Crystal record: TaTiMn (Imma)

This crystal was derived from TaVMn (Imma) by replacing V by Ti.

PBEsol: plane-wave DFT (VASP), gave the structure
SevenNet-l3i5: machine-learned potential, relaxed for itself
r2SCAN: meta-GGA DFT (VASP), at the PBEsol geometry

Computing times, on virtual CPUs of a shared Intel Xeon server
Method | k-points | One run
PBEsol (VASP) | 11×11×11 | not given
r2SCAN (VASP) | 11×11×11 | not given
SevenNet-l3i5 | n/a | under 1 s on 1 CPU
PBEsol+DMFT (w2dynamics) | 8×8×8 | 11 min on 8 CPUs
One run is the wall time to compute the 6-atom cell from scratch, at fixed geometry with those k-points, plus any analysis of its bands, orbitals and charges, which differs between methods. DMFT's k-points and times are for primitive cells, which can have fewer atoms, and one run covers its bands and all the iterations of its loop.

The properties listed below are for a state with no moment on Mn. The formation energy's elemental references include antiferromagnetic fcc Mn. The density of states is a broadened average over interpolated bands, and can be 20% or more from the value at the Fermi level itself.

data_TaTiMn
_symmetry_space_group_name_H-M 'Imma'
_symmetry_Int_Tables_number 74
_cell_length_a 4.921
_cell_length_b 5.157
_cell_length_c 6.866
_cell_angle_alpha 90
_cell_angle_beta 90
_cell_angle_gamma 90
loop_
_atom_site_label
_atom_site_fract_x
_atom_site_fract_y
_atom_site_fract_z
Ti1 0 0 0
Mn1 0.25 0.25 0.75
Ta1 0 0.25 0.3804

At 0 K, SevenNet-l3i5 finds no imaginary vibration in a supercell of 48 atoms.

Method | Formation energy (eV/atom) | Volume per atom (Å³) | Bulk modulus (GPa) | Density of states at E_F (states/eV per atom)
PBEsol | −0.194 | 14.52 | n/a | 0.73
SevenNet-l3i5 | −0.218 | 15.00 | 199 | n/a
r2SCAN | n/a | n/a | n/a | 0.63

It has no band gap in PBEsol, and the states at the Fermi level are mainly Mn d and Ti d. Dynamical mean-field theory (PBEsol+DMFT in w2dynamics; U = 6 eV and J = 0.76 eV on Mn d; U = 3.7 eV and J = 0.57 eV on Ti d) describes the paramagnet at 600 K. Such results depend on U and J. The paramagnet is a Fermi liquid. It has a mass enhancement of 1.3 and no large unscreened d moment.